Relaxed structures: Pd

Films of Pd with (111) faces were cut to different thicknesses. Each has the bulk's composition, and bare surfaces. The in-plane lattice was held at the bulk's, and all atoms relaxed.

The (111) surface of Pd (Fm-3m), 6.7 Å film, relaxed in PBE (GPAW):
3
Lattice="2.7869 0 0 -1.3935 2.4135 0 0 0 17.4797" pbc="T T F"
Pd 0 1.609 6.463
Pd 1.393 0.805 8.74
Pd 0 0 11.017

The (111) surface of Pd (Fm-3m), 9.0 Å film, relaxed in PBE (GPAW):
4
Lattice="2.7869 0 0 -1.3935 2.4135 0 0 0 19.7196" pbc="T T F"
Pd 0 1.609 6.444
Pd 1.393 0.805 8.729
Pd 0 0 10.99
Pd 0 1.609 13.276

The (111) surface of Pd (Fm-3m), 11.2 Å film, relaxed in PBE (GPAW):
5
Lattice="2.7869 0 0 -1.3935 2.4135 0 0 0 21.9595" pbc="T T F"
Pd 0 1.609 6.432
Pd 1.393 0.805 8.714
Pd 0 0 10.98
Pd 0 1.609 13.245
Pd 1.393 0.805 15.528

The (111) surface of Pd (Fm-3m), 13.4 Å film, relaxed in PBE (GPAW):
6
Lattice="2.7869 0 0 -1.3935 2.4135 0 0 0 24.1993" pbc="T T F"
Pd 0 1.609 6.411
Pd 1.393 0.805 8.697
Pd 0 0 10.964
Pd 0 1.609 13.235
Pd 1.393 0.805 15.502
Pd 0 0 17.789
